Relaxed structures: YScAuAg

In YScAuAg, every Au atom was replaced by Cu, Zn or Cd. Each began in the structure of YScAuAg, and the atoms and the lattice relaxed within its symmetry.

YScZnAg (P4mm), relaxed in PBEsol:
{"group": "P4mm", "cell": {"a": 3.444, "c": 6.893}, "sites": [["Ag", "1b", 0.5, 0.5, 0.7182], ["Sc", "1a", 0, 0, 0.4882], ["Y", "1a", 0, 0, 0.0025], ["Zn", "1b", 0.5, 0.5, 0.2722]]}

YScCdAg (P4mm), relaxed in PBEsol:
{"group": "P4mm", "cell": {"a": 3.517, "c": 7.147}, "sites": [["Ag", "1b", 0.5, 0.5, 0.7186], ["Cd", "1b", 0.5, 0.5, 0.2693], ["Sc", "1a", 0, 0, 0.5072], ["Y", "1a", 0, 0, 0.9859]]}

YScCuAg (P4mm), held on the lattice of YScAuAg, relaxed in r2SCAN:
{"group": "P4mm", "cell": {"a": 3.492, "c": 7.042}, "sites": [["Ag", "1b", 0.5, 0.5, 0.7153], ["Cu", "1b", 0.5, 0.5, 0.2772], ["Sc", "1a", 0, 0, 0.4797], ["Y", "1a", 0, 0, 0.0087]]}

YScCuAg (P4mm), held on the lattice of YScAuAg, relaxed in PBEsol:
{"group": "P4mm", "cell": {"a": 3.455, "c": 6.983}, "sites": [["Ag", "1b", 0.5, 0.5, 0.7163], ["Cu", "1b", 0.5, 0.5, 0.2761], ["Sc", "1a", 0, 0, 0.4801], ["Y", "1a", 0, 0, 0.0085]]}
